Relaxed structures: Sn2Ge5Si

The amount of P in Sn2Ge5Si was varied, by putting it in place of one Ge atom (site 1 of 5) in cells of 32 and 8 atoms. In each cell the atoms and the lattice relaxed.

Sn2Ge5Si (P3m1), relaxed in r2SCAN (VASP):
{"group": "P3m1", "cell": {"a": 4.135, "c": 13.708}, "sites": [["Ge", "1b", "1/3", "2/3", 0.771], ["Ge", "1c", "2/3", "1/3", 0.0369], ["Ge", "1c", "2/3", "1/3", 0.2155], ["Ge", "1c", "2/3", "1/3", 0.532], ["Ge", "1c", "2/3", "1/3", 0.7136], ["Si", "1b", "1/3", "2/3", 0.4783], ["Sn", "1b", "1/3", "2/3", 0.2877], ["Sn", "1b", "1/3", "2/3", 0.965]]}

Sn2Ge5Si (P3m1), relaxed in PBEsol (VASP):
{"group": "P3m1", "cell": {"a": 4.121, "c": 13.689}, "sites": [["Ge", "1b", "1/3", "2/3", 0.7702], ["Ge", "1c", "2/3", "1/3", 0.0371], ["Ge", "1c", "2/3", "1/3", 0.2155], ["Ge", "1c", "2/3", "1/3", 0.5318], ["Ge", "1c", "2/3", "1/3", 0.7133], ["Si", "1b", "1/3", "2/3", 0.4792], ["Sn", "1b", "1/3", "2/3", 0.2891], ["Sn", "1b", "1/3", "2/3", 0.9638]]}

Sn2Ge5Si (P3m1), relaxed in SCAN (GPAW):
{"group": "P3m1", "cell": {"a": 4.122, "c": 13.684}, "sites": [["Ge", "1b", "1/3", "2/3", 0.7707], ["Ge", "1c", "2/3", "1/3", 0.0369], ["Ge", "1c", "2/3", "1/3", 0.2155], ["Ge", "1c", "2/3", "1/3", 0.5321], ["Ge", "1c", "2/3", "1/3", 0.7136], ["Si", "1b", "1/3", "2/3", 0.4787], ["Sn", "1b", "1/3", "2/3", 0.2883], ["Sn", "1b", "1/3", "2/3", 0.9643]]}

Sn2Ge5Si (P3m1), relaxed in AM05 (SIESTA):
{"group": "P3m1", "cell": {"a": 4.168, "c": 13.767}, "sites": [["Ge", "1b", "1/3", "2/3", 0.7704], ["Ge", "1c", "2/3", "1/3", 0.0368], ["Ge", "1c", "2/3", "1/3", 0.2162], ["Ge", "1c", "2/3", "1/3", 0.5312], ["Ge", "1c", "2/3", "1/3", 0.7134], ["Si", "1b", "1/3", "2/3", 0.4788], ["Sn", "1b", "1/3", "2/3", 0.2885], ["Sn", "1b", "1/3", "2/3", 0.9646]]}

P substituting for Ge (site 1 of 5) in Sn2Ge5Si (P3m1), 5% P, relaxed in r2SCAN (VASP):
{"group": "P3m1", "cell": {"a": 8.257, "c": 13.684}, "sites": [["Ge", "1a", 0, 0, 0.212], ["Ge", "1a", 0, 0, 0.5313], ["Ge", "1a", 0, 0, 0.7126], ["Ge", "1b", "1/3", "2/3", 0.7681], ["Ge", "3d", 0.0018, 0.5009, 0.2177], ["Ge", "3d", 0.0047, 0.5023, 0.0392], ["Ge", "3d", 0.3319, 0.166, 0.7697], ["Ge", "3d", 0.5001, 0.0003, 0.7133], ["Ge", "3d", 0.5003, 0.0006, 0.5314], ["P", "1a", 0, 0, 0.0357], ["Si", "1b", "1/3", "2/3", 0.4812], ["Si", "3d", 0.3323, 0.1662, 0.4785], ["Sn", "1b", "1/3", "2/3", 0.2913], ["Sn", "1b", "1/3", "2/3", 0.9617], ["Sn", "3d", 0.3332, 0.1666, 0.2875], ["Sn", "3d", 0.3354, 0.1677, 0.9647]]}

P substituting for Ge (site 1 of 5) in Sn2Ge5Si (P3m1), 5% P, relaxed in PBEsol (VASP):
{"group": "P3m1", "cell": {"a": 8.239, "c": 13.643}, "sites": [["Ge", "1a", 0, 0, 0.2112], ["Ge", "1a", 0, 0, 0.5313], ["Ge", "1a", 0, 0, 0.7127], ["Ge", "1b", "1/3", "2/3", 0.7665], ["Ge", "3d", 0.0022, 0.5011, 0.2181], ["Ge", "3d", 0.0057, 0.5028, 0.0394], ["Ge", "3d", 0.3319, 0.1659, 0.7696], ["Ge", "3d", 0.5005, 0.001, 0.7133], ["Ge", "3d", 0.5006, 0.0011, 0.5311], ["P", "1a", 0, 0, 0.0349], ["Si", "1b", "1/3", "2/3", 0.4826], ["Si", "3d", 0.3321, 0.166, 0.4789], ["Sn", "1b", "1/3", "2/3", 0.2927], ["Sn", "1b", "1/3", "2/3", 0.9601], ["Sn", "3d", 0.3327, 0.1663, 0.2878], ["Sn", "3d", 0.3358, 0.1679, 0.9646]]}

P substituting for Ge (site 1 of 5) in Sn2Ge5Si (P3m1), 5% P, relaxed in AM05 (SIESTA):
{"group": "P3m1", "cell": {"a": 8.336, "c": 13.717}, "sites": [["Ge", "1a", 0, 0, 0.2129], ["Ge", "1a", 0, 0, 0.5301], ["Ge", "1a", 0, 0, 0.7124], ["Ge", "1b", "1/3", "2/3", 0.7668], ["Ge", "3d", 0.0022, 0.5011, 0.2186], ["Ge", "3d", 0.0052, 0.5026, 0.0388], ["Ge", "3d", 0.3317, 0.1658, 0.7694], ["Ge", "3d", 0.5004, 0.0009, 0.7134], ["Ge", "3d", 0.5005, 0.001, 0.5303], ["P", "1a", 0, 0, 0.0355], ["Si", "1b", "1/3", "2/3", 0.4824], ["Si", "3d", 0.3323, 0.1661, 0.4789], ["Sn", "1b", "1/3", "2/3", 0.2923], ["Sn", "1b", "1/3", "2/3", 0.961], ["Sn", "3d", 0.3333, 0.1666, 0.2877], ["Sn", "3d", 0.3353, 0.1677, 0.965]]}

P substituting for Ge (site 1 of 5) in Sn2Ge5Si (P3m1), 20% P, relaxed in r2SCAN (VASP):
8
Lattice="4.1526 0 0 -2.0763 3.5963 0 0 0 13.478" pbc="T T T"
P 2.076 1.199 0.535
Ge 2.076 1.199 2.896
Sn 0 2.398 3.856
Si 0 2.398 6.471
Ge 2.076 1.199 7.145
Ge 2.076 1.199 9.633
Ge 0 2.398 10.344
Sn 0 2.398 13.031

P substituting for Ge (site 1 of 5) in Sn2Ge5Si (P3m1), 20% P, relaxed in PBEsol (VASP):
8
Lattice="4.1435 0 0 -2.0718 3.5884 0 0 0 13.4147" pbc="T T T"
P 2.072 1.196 0.529
Ge 2.072 1.196 2.889
Sn 0 2.392 3.847
Si 0 2.392 6.455
Ge 2.072 1.196 7.105
Ge 2.072 1.196 9.589
Ge 0 2.392 10.284
Sn 0 2.392 12.962

P substituting for Ge (site 1 of 5) in Sn2Ge5Si (P3m1), 20% P, relaxed in SCAN (GPAW):
8
Lattice="4.1296 0 0 -2.0648 3.5763 0 0 0 13.5684" pbc="T T T"
P 2.065 1.192 0.555
Ge 2.065 1.192 2.93
Sn 0 2.384 3.898
Si 0 2.384 6.506
Ge 2.065 1.192 7.197
Ge 2.065 1.192 9.681
Ge 0 2.384 10.407
Sn 0 2.384 13.099

P substituting for Ge (site 1 of 5) in Sn2Ge5Si (P3m1), 20% P, relaxed in AM05 (SIESTA):
8
Lattice="4.1907 0 0 -2.0954 3.6293 0 0 0 13.518" pbc="T T T"
P 2.095 1.21 0.535
Ge 2.095 1.21 2.916
Sn 0 2.42 3.87
Si 0 2.42 6.492
Ge 2.095 1.21 7.147
Ge 2.095 1.21 9.655
Ge 0 2.42 10.374
Sn 0 2.42 13.082
